Relaxed structures: SnGe2Te3

One point defect at a time was put into SnGe2Te3: Te vacancy (site 1 of 6); Te vacancy (site 4 of 6). The perfect cell has 36 atoms. Its lattice was held, and the atoms relaxed.

SnGe2Te3 (Cm), relaxed in r2SCAN:
{"group": "Cm", "cell": {"a": 7.907, "b": 4.279, "c": 21.182, "beta": 92.39}, "sites": [["Ge", "2a", 0.0134, 0, 0.4889], ["Ge", "2a", 0.0157, 0, 0.0094], ["Ge", "2a", 0.1866, 0.5, 0.169], ["Ge", "2a", 0.3521, 0, 0.329], ["Sn", "2a", 0.1593, 0.5, 0.6591], ["Sn", "2a", 0.3259, 0, 0.8395], ["Te", "2a", 0.1285, 0.5, 0.9338], ["Te", "2a", 0.131, 0.5, 0.4147], ["Te", "2a", 0.2949, 0, 0.5749], ["Te", "2a", 0.2993, 0, 0.0938], ["Te", "2a", 0.4587, 0.5, 0.7546], ["Te", "2a", 0.4666, 0.5, 0.2542]]}

SnGe2Te3 (Cm), relaxed in PBEsol:
{"group": "Cm", "cell": {"a": 7.519, "b": 4.247, "c": 20.99, "beta": 90.81}, "sites": [["Ge", "2a", 0.0024, 0, 0.489], ["Ge", "2a", 0.0032, 0, 0.0114], ["Ge", "2a", 0.176, 0.5, 0.1706], ["Ge", "2a", 0.3422, 0, 0.33], ["Sn", "2a", 0.156, 0.5, 0.6592], ["Sn", "2a", 0.3224, 0, 0.841], ["Te", "2a", 0.1371, 0.5, 0.9348], ["Te", "2a", 0.1394, 0.5, 0.4131], ["Te", "2a", 0.3047, 0, 0.5716], ["Te", "2a", 0.3058, 0, 0.0936], ["Te", "2a", 0.4692, 0.5, 0.7532], ["Te", "2a", 0.4737, 0.5, 0.2534]]}

A neutral Te vacancy (site 1 of 6) in SnGe2Te3 (Cm), 36-atom cell, relaxed in r2SCAN:
35
Lattice="3.9535 6.4189 0.0076 -3.9535 6.4189 -0.0076 -0.924 0 21.1618" pbc="T T T"
Ge -0.195 4.268 0.023
Ge -0.195 8.57 0.023
Ge 3.695 6.419 0.151
Sn -1.58 6.419 1.204
Te -1.169 2.163 1.559
Te -1.169 10.675 1.559
Sn -2.736 4.362 3.514
Sn -2.736 8.476 3.514
Te 0.129 4.278 5.185
Te 0.129 8.559 5.185
Te -3.84 6.419 5.325
Sn -1.505 2.231 7.11
Sn -1.505 10.607 7.11
Sn -1.466 6.419 7.214
Te -2.626 4.299 9.029
Te 1.319 6.419 9.021
Te -2.626 8.539 9.029
Ge -0.428 4.314 10.783
Ge 3.452 6.419 10.801
Ge -0.428 8.524 10.783
Te -1.422 2.153 12.433
Te -1.411 6.419 12.439
Te -1.422 10.684 12.433
Ge -3.242 4.273 14.22
Ge 0.733 6.419 14.222
Ge -3.242 8.565 14.22
Te -4.193 6.419 15.843
Te -0.236 4.29 15.855
Te -0.236 8.548 15.855
Ge -2.072 2.142 17.665
Ge -2.099 6.419 17.686
Ge -2.072 10.696 17.665
Te -3.089 4.244 19.238
Te -3.089 8.594 19.238
Te 0.889 6.419 19.27

A neutral Te vacancy (site 1 of 6) in SnGe2Te3 (Cm), 36-atom cell, relaxed in PBEsol:
35
Lattice="3.759 6.37 0.057 -3.759 6.37 -0.057 -0.6138 0 20.9808" pbc="T T T"
Ge -0.06 4.176 0.004
Ge -0.06 8.564 0.004
Sn -1.385 6.37 1.193
Te -1.137 2.094 1.525
Te -1.137 10.646 1.525
Sn -2.473 4.357 3.378
Sn -2.473 8.383 3.378
Te 0.162 4.272 5.17
Te -3.673 6.37 5.241
Te 0.162 8.468 5.17
Sn -1.26 2.244 7.043
Sn -1.26 10.496 7.043
Sn -1.27 6.37 7.076
Te -2.475 4.272 8.988
Te 1.312 6.37 9.027
Te -2.475 8.468 8.988
Ge -0.173 4.283 10.68
Ge -3.996 6.37 10.653
Ge -0.173 8.457 10.68
Te -1.291 2.138 12.349
Te -1.291 10.602 12.349
Te -1.283 6.37 12.358
Ge -2.847 4.25 14.054
Ge 0.936 6.37 14.104
Ge -2.847 8.49 14.054
Te -0.136 4.251 15.747
Te -3.894 6.37 15.683
Te -0.136 8.489 15.747
Ge -1.711 2.14 17.479
Ge -1.742 6.37 17.505
Ge -1.711 10.6 17.479
Te -2.787 4.216 19.088
Te 0.963 6.37 19.103
Te -2.787 8.524 19.088
Ge 2.974 6.37 21.024

A neutral Te vacancy (site 4 of 6) in SnGe2Te3 (Cm), 36-atom cell, relaxed in r2SCAN:
35
Lattice="3.9535 6.4189 0.0076 -3.9535 6.4189 -0.0076 -0.924 0 21.1618" pbc="T T T"
Te -1.024 6.419 1.44
Te -1.064 2.153 1.46
Te -1.064 10.685 1.46
Sn 1.352 6.419 3.298
Sn -2.685 4.293 3.365
Sn -2.685 8.545 3.365
Te -3.849 6.419 5.215
Te 0.216 4.25 5.259
Te 0.216 8.588 5.259
Sn -1.331 2.318 7.15
Sn -1.546 6.419 7.154
Sn -1.331 10.519 7.15
Te -2.562 4.364 9.016
Te -2.562 8.474 9.016
Te 1.274 6.419 9.088
Ge -0.334 4.908 10.748
Ge -0.334 7.93 10.748
Ge 3.345 6.419 11.014
Te -1.787 2.018 12.535
Te -1.787 10.819 12.535
Ge 0.327 6.419 13.256
Ge 0.374 2.013 14.336
Ge 0.374 10.824 14.336
Te -0.539 4.136 15.787
Te -0.539 8.702 15.787
Te -4.556 6.419 15.992
Ge 1.635 4.133 17.505
Ge 1.635 8.704 17.505
Ge -2.331 6.419 17.633
Te 0.659 6.419 19.226
Te -3.237 4.327 19.251
Te -3.237 8.511 19.251
Ge -0.996 4.356 20.902
Ge 2.82 6.419 20.941
Ge -0.996 8.482 20.902

A neutral Te vacancy (site 4 of 6) in SnGe2Te3 (Cm), 36-atom cell, relaxed in PBEsol:
35
Lattice="3.759 6.37 0.057 -3.759 6.37 -0.057 -0.6138 0 20.9808" pbc="T T T"
Te -1.079 2.143 1.387
Te -1.084 6.37 1.388
Te -1.079 10.597 1.387
Sn -2.501 4.234 3.305
Sn 1.286 6.37 3.289
Sn -2.501 8.506 3.305
Te 0.113 4.257 5.245
Te -3.731 6.37 5.213
Te 0.113 8.483 5.245
Sn -1.241 2.232 7.119
Sn -1.241 10.508 7.119
Sn -1.437 6.37 7.213
Te -2.537 4.27 9.079
Te 1.228 6.37 9.101
Te -2.537 8.47 9.079
Ge -4.019 6.37 10.642
Ge -0.196 4.697 10.882
Ge -0.196 8.043 10.882
Te -1.452 2.121 12.32
Te -1.452 10.619 12.32
Ge 0.652 6.37 13.338
Ge 0.729 2.174 14.136
Ge 0.729 10.566 14.136
Te -0.322 4.239 15.613
Te -0.322 8.501 15.613
Te -4.094 6.37 15.656
Ge 1.93 4.191 17.339
Ge 1.93 8.549 17.339
Ge -1.924 6.37 17.372
Te -2.902 4.242 19.002
Te 0.882 6.37 19.031
Te -2.902 8.498 19.002
Ge -0.614 4.284 20.69
Ge 3.094 6.37 20.75
Ge -0.614 8.456 20.69
